Relaxed structures: Li4AgInSn2

In Li4AgInSn2, one Ag atom in 4 was replaced by Zn, Hg or Pb. All runs used one cell of 32 atoms, in which the atoms and the lattice relaxed.

Zn substituting for Ag in Li4AgInSn2 (R-3m), 1 in 4, relaxed in PBEsol (VASP):
{"group": "R-3m", "cell": {"a": 9.282, "c": 22.794}, "sites": [["Ag", "9e", 0, 0.5, 0], ["In", "3b", 0, 0, 0.5], ["In", "9d", 0, 0.5, 0.5], ["Li", "6c", 0, 0, 0.122], ["Li", "6c", 0, 0, 0.3733], ["Li", "18h", 0, 0.5, 0.8773], ["Li", "18h", 0.0006, 0.5003, 0.6264], ["Sn", "6c", 0, 0, 0.2525], ["Sn", "18h", 0.0015, 0.5007, 0.2527], ["Zn", "3a", 0, 0, 0]]}

Hg substituting for Ag in Li4AgInSn2 (R-3m), 1 in 4, relaxed in PBEsol (VASP):
{"group": "R-3m", "cell": {"a": 9.319, "c": 22.867}, "sites": [["Ag", "9d", 0, 0.5, 0.5], ["Hg", "3b", 0, 0, 0.5], ["In", "3a", 0, 0, 0], ["In", "9e", 0, 0.5, 0], ["Li", "6c", 0, 0, 0.1273], ["Li", "6c", 0, 0, 0.3769], ["Li", "18h", 0.0011, 0.5005, 0.8735], ["Li", "18h", 0.0019, 0.501, 0.3774], ["Sn", "6c", 0, 0, 0.2474], ["Sn", "18h", 0.0058, 0.5029, 0.7515]]}

Pb substituting for Ag in Li4AgInSn2 (R-3m), 1 in 4, relaxed in PBEsol (VASP):
{"group": "R-3m", "cell": {"a": 9.385, "c": 22.959}, "sites": [["Ag", "9e", 0, 0.5, 0], ["In", "3b", 0, 0, 0.5], ["In", "9d", 0, 0.5, 0.5], ["Li", "6c", 0, 0, 0.1275], ["Li", "6c", 0, 0, 0.3732], ["Li", "18h", 0.0035, 0.5018, 0.8779], ["Li", "18h", 0.0092, 0.5046, 0.3738], ["Pb", "3a", 0, 0, 0], ["Sn", "6c", 0, 0, 0.2537], ["Sn", "18h", 0.0065, 0.5033, 0.2503]]}
